Relaxed structures: InAl2NAs2

Biaxial strain was applied to InAl2NAs2 in the (100) plane. Positive strain is tensile. Indices refer to the conventional cell of the ordered crystal (Imm2). The atoms and the rest of the lattice relaxed, so that the only stress is the imposed one.

InAl2NAs2 (Imm2), relaxed in HSE06 (our DFT code):
{"group": "Imm2", "cell": {"a": 3.871, "b": 11.351, "c": 5.362}, "sites": [["Al", "4d", 0, 0.3599, 0.9677], ["As", "4d", 0, 0.172, 0.7354], ["In", "2a", 0, 0, 0.0593], ["N", "2b", 0, 0.5, 0.7846]]}

InAl2NAs2 (Imm2), relaxed in SOGGA (VASP):
{"group": "Imm2", "cell": {"a": 3.861, "b": 11.358, "c": 5.327}, "sites": [["Al", "4d", 0, 0.3601, 0.9674], ["As", "4d", 0, 0.1721, 0.7365], ["In", "2a", 0, 0, 0.06], ["N", "2b", 0, 0.5, 0.7822]]}

InAl2NAs2 (Imm2), relaxed in LDA (Quantum ESPRESSO):
{"group": "Imm2", "cell": {"a": 3.834, "b": 11.292, "c": 5.297}, "sites": [["Al", "4d", 0, 0.3598, 0.9673], ["As", "4d", 0, 0.1719, 0.7365], ["In", "2a", 0, 0, 0.0598], ["N", "2b", 0, 0.5, 0.7826]]}

InAl2NAs2 (Imm2), relaxed in r2SCAN+SOC (our DFT code):
{"group": "Imm2", "cell": {"a": 3.878, "b": 11.362, "c": 5.362}, "sites": [["Al", "4d", 0, 0.3595, 0.032], ["As", "4d", 0, 0.1722, 0.2653], ["In", "2a", 0, 0, 0.9415], ["N", "2b", 0, 0.5, 0.214]]}

InAl2NAs2 (Imm2), relaxed in BLYP (SIESTA):
{"group": "Imm2", "cell": {"a": 3.993, "b": 11.652, "c": 5.528}, "sites": [["Al", "4d", 0, 0.3595, 0.9691], ["As", "4d", 0, 0.1732, 0.7328], ["In", "2a", 0, 0, 0.0545], ["N", "2b", 0, 0.5, 0.7917]]}

InAl2NAs2 (Imm2), -0.75% biaxial strain in the (100) plane, relaxed in HSE06 (our DFT code):
{"group": "Imm2", "cell": {"a": 3.89, "b": 11.266, "c": 5.322}, "sites": [["Al", "4d", 0, 0.3596, 0.9682], ["As", "4d", 0, 0.1718, 0.7344], ["In", "2a", 0, 0, 0.0613], ["N", "2b", 0, 0.5, 0.7836]]}

InAl2NAs2 (Imm2), -0.75% biaxial strain in the (100) plane, relaxed in PBEsol (our DFT code):
{"group": "Imm2", "cell": {"a": 3.89, "b": 11.285, "c": 5.302}, "sites": [["Al", "4d", 0, 0.3596, 0.9683], ["As", "4d", 0, 0.172, 0.7348], ["In", "2a", 0, 0, 0.0613], ["N", "2b", 0, 0.5, 0.7824]]}

InAl2NAs2 (Imm2), -0.75% biaxial strain in the (100) plane, relaxed in r2SCAN (our DFT code):
{"group": "Imm2", "cell": {"a": 3.897, "b": 11.274, "c": 5.321}, "sites": [["Al", "4d", 0, 0.3592, 0.0315], ["As", "4d", 0, 0.172, 0.2664], ["In", "2a", 0, 0, 0.9394], ["N", "2b", 0, 0.5, 0.2149]]}

InAl2NAs2 (Imm2), -0.75% biaxial strain in the (100) plane, relaxed in SOGGA (VASP):
{"group": "Imm2", "cell": {"a": 3.883, "b": 11.272, "c": 5.287}, "sites": [["Al", "4d", 0, 0.3598, 0.968], ["As", "4d", 0, 0.1719, 0.7353], ["In", "2a", 0, 0, 0.0623], ["N", "2b", 0, 0.5, 0.7811]]}

InAl2NAs2 (Imm2), -0.75% biaxial strain in the (100) plane, relaxed in r2SCAN+SOC (our DFT code):
{"group": "Imm2", "cell": {"a": 3.898, "b": 11.277, "c": 5.322}, "sites": [["Al", "4d", 0, 0.3592, 0.0315], ["As", "4d", 0, 0.172, 0.2663], ["In", "2a", 0, 0, 0.9395], ["N", "2b", 0, 0.5, 0.215]]}

InAl2NAs2 (Imm2), -0.75% biaxial strain in the (100) plane, relaxed in BLYP (SIESTA):
{"group": "Imm2", "cell": {"a": 4.009, "b": 11.564, "c": 5.486}, "sites": [["Al", "4d", 0, 0.3591, 0.0305], ["As", "4d", 0, 0.173, 0.268], ["In", "2a", 0, 0, 0.9439], ["N", "2b", 0, 0.5, 0.2092]]}

InAl2NAs2 (Imm2), -1.5% biaxial strain in the (100) plane, relaxed in HSE06 (our DFT code):
{"group": "Imm2", "cell": {"a": 3.911, "b": 11.181, "c": 5.282}, "sites": [["Al", "4d", 0, 0.3593, 0.9687], ["As", "4d", 0, 0.1716, 0.7332], ["In", "2a", 0, 0, 0.0635], ["N", "2b", 0, 0.5, 0.7825]]}

InAl2NAs2 (Imm2), -1.5% biaxial strain in the (100) plane, relaxed in PBEsol (our DFT code):
{"group": "Imm2", "cell": {"a": 3.912, "b": 11.2, "c": 5.262}, "sites": [["Al", "4d", 0, 0.3593, 0.9689], ["As", "4d", 0, 0.1717, 0.7336], ["In", "2a", 0, 0, 0.0636], ["N", "2b", 0, 0.5, 0.7813]]}

InAl2NAs2 (Imm2), -1.5% biaxial strain in the (100) plane, relaxed in r2SCAN (our DFT code):
{"group": "Imm2", "cell": {"a": 3.918, "b": 11.189, "c": 5.281}, "sites": [["Al", "4d", 0, 0.3589, 0.0309], ["As", "4d", 0, 0.1718, 0.2675], ["In", "2a", 0, 0, 0.9372], ["N", "2b", 0, 0.5, 0.216]]}

InAl2NAs2 (Imm2), -1.5% biaxial strain in the (100) plane, relaxed in SOGGA (VASP):
{"group": "Imm2", "cell": {"a": 3.907, "b": 11.187, "c": 5.247}, "sites": [["Al", "4d", 0, 0.3595, 0.0314], ["As", "4d", 0, 0.1716, 0.266], ["In", "2a", 0, 0, 0.9353], ["N", "2b", 0, 0.5, 0.22]]}

InAl2NAs2 (Imm2), -1.5% biaxial strain in the (100) plane, relaxed in r2SCAN+SOC (our DFT code):
{"group": "Imm2", "cell": {"a": 3.918, "b": 11.192, "c": 5.282}, "sites": [["Al", "4d", 0, 0.3589, 0.9691], ["As", "4d", 0, 0.1717, 0.7326], ["In", "2a", 0, 0, 0.0627], ["N", "2b", 0, 0.5, 0.784]]}

InAl2NAs2 (Imm2), -1.5% biaxial strain in the (100) plane, relaxed in BLYP (SIESTA):
{"group": "Imm2", "cell": {"a": 4.027, "b": 11.477, "c": 5.445}, "sites": [["Al", "4d", 0, 0.3588, 0.97], ["As", "4d", 0, 0.1729, 0.7312], ["In", "2a", 0, 0, 0.0578], ["N", "2b", 0, 0.5, 0.7898]]}

InAl2NAs2 (Imm2), -2.25% biaxial strain in the (100) plane, relaxed in HSE06 (our DFT code):
{"group": "Imm2", "cell": {"a": 3.933, "b": 11.096, "c": 5.241}, "sites": [["Al", "4d", 0, 0.359, 0.9694], ["As", "4d", 0, 0.1713, 0.732], ["In", "2a", 0, 0, 0.0659], ["N", "2b", 0, 0.5, 0.7814]]}

InAl2NAs2 (Imm2), -2.25% biaxial strain in the (100) plane, relaxed in PBEsol (our DFT code):
{"group": "Imm2", "cell": {"a": 3.936, "b": 11.115, "c": 5.222}, "sites": [["Al", "4d", 0, 0.359, 0.0304], ["As", "4d", 0, 0.1714, 0.2678], ["In", "2a", 0, 0, 0.9338], ["N", "2b", 0, 0.5, 0.2198]]}

InAl2NAs2 (Imm2), -2.25% biaxial strain in the (100) plane, relaxed in r2SCAN (our DFT code):
{"group": "Imm2", "cell": {"a": 3.94, "b": 11.104, "c": 5.241}, "sites": [["Al", "4d", 0, 0.3586, 0.0303], ["As", "4d", 0, 0.1715, 0.2688], ["In", "2a", 0, 0, 0.9348], ["N", "2b", 0, 0.5, 0.2171]]}

InAl2NAs2 (Imm2), -2.25% biaxial strain in the (100) plane, relaxed in SOGGA (VASP):
{"group": "Imm2", "cell": {"a": 3.931, "b": 11.102, "c": 5.207}, "sites": [["Al", "4d", 0, 0.3592, 0.9693], ["As", "4d", 0, 0.1712, 0.7326], ["In", "2a", 0, 0, 0.0675], ["N", "2b", 0, 0.5, 0.7787]]}

InAl2NAs2 (Imm2), -2.25% biaxial strain in the (100) plane, relaxed in LDA (Quantum ESPRESSO):
{"group": "Imm2", "cell": {"a": 3.901, "b": 11.038, "c": 5.178}, "sites": [["Al", "4d", 0, 0.3589, 0.9692], ["As", "4d", 0, 0.1711, 0.7327], ["In", "2a", 0, 0, 0.0669], ["N", "2b", 0, 0.5, 0.7792]]}

InAl2NAs2 (Imm2), -2.25% biaxial strain in the (100) plane, relaxed in r2SCAN+SOC (our DFT code):
{"group": "Imm2", "cell": {"a": 3.94, "b": 11.106, "c": 5.241}, "sites": [["Al", "4d", 0, 0.3586, 0.9697], ["As", "4d", 0, 0.1715, 0.7313], ["In", "2a", 0, 0, 0.0651], ["N", "2b", 0, 0.5, 0.7828]]}

InAl2NAs2 (Imm2), -2.25% biaxial strain in the (100) plane, relaxed in BLYP (SIESTA):
{"group": "Imm2", "cell": {"a": 4.046, "b": 11.389, "c": 5.404}, "sites": [["Al", "4d", 0, 0.3585, 0.0294], ["As", "4d", 0, 0.1727, 0.2698], ["In", "2a", 0, 0, 0.9403], ["N", "2b", 0, 0.5, 0.2113]]}

InAl2NAs2 (Imm2), -2.25% biaxial strain in the (100) plane, other dimensions held, relaxed in HSE06 (our DFT code):
{"group": "Imm2", "cell": {"a": 3.871, "b": 11.096, "c": 5.241}, "sites": [["Al", "4d", 0, 0.3592, 0.9688], ["As", "4d", 0, 0.1716, 0.7336], ["In", "2a", 0, 0, 0.0639], ["N", "2b", 0, 0.5, 0.7813]]}

InAl2NAs2 (Imm2), -2.25% biaxial strain in the (100) plane, other dimensions held, relaxed in PBEsol (our DFT code):
{"group": "Imm2", "cell": {"a": 3.869, "b": 11.115, "c": 5.222}, "sites": [["Al", "4d", 0, 0.3592, 0.969], ["As", "4d", 0, 0.1718, 0.7341], ["In", "2a", 0, 0, 0.0637], ["N", "2b", 0, 0.5, 0.7801]]}

InAl2NAs2 (Imm2), -2.25% biaxial strain in the (100) plane, other dimensions held, relaxed in r2SCAN (our DFT code):
{"group": "Imm2", "cell": {"a": 3.878, "b": 11.104, "c": 5.241}, "sites": [["Al", "4d", 0, 0.3587, 0.0308], ["As", "4d", 0, 0.1718, 0.2671], ["In", "2a", 0, 0, 0.9369], ["N", "2b", 0, 0.5, 0.2173]]}

InAl2NAs2 (Imm2), -2.25% biaxial strain in the (100) plane, other dimensions held, relaxed in SOGGA (VASP):
{"group": "Imm2", "cell": {"a": 3.861, "b": 11.102, "c": 5.207}, "sites": [["Al", "4d", 0, 0.3594, 0.9687], ["As", "4d", 0, 0.1717, 0.7346], ["In", "2a", 0, 0, 0.0646], ["N", "2b", 0, 0.5, 0.7786]]}

InAl2NAs2 (Imm2), -2.25% biaxial strain in the (100) plane, other dimensions held, relaxed in r2SCAN+SOC (our DFT code):
{"group": "Imm2", "cell": {"a": 3.878, "b": 11.106, "c": 5.241}, "sites": [["Al", "4d", 0, 0.3587, 0.9692], ["As", "4d", 0, 0.1718, 0.733], ["In", "2a", 0, 0, 0.063], ["N", "2b", 0, 0.5, 0.7827]]}

InAl2NAs2 (Imm2), -2.25% biaxial strain in the (100) plane, other dimensions held, relaxed in BLYP (SIESTA):
{"group": "Imm2", "cell": {"a": 3.993, "b": 11.389, "c": 5.404}, "sites": [["Al", "4d", 0, 0.3586, 0.9702], ["As", "4d", 0, 0.1728, 0.7314], ["In", "2a", 0, 0, 0.0585], ["N", "2b", 0, 0.5, 0.7883]]}
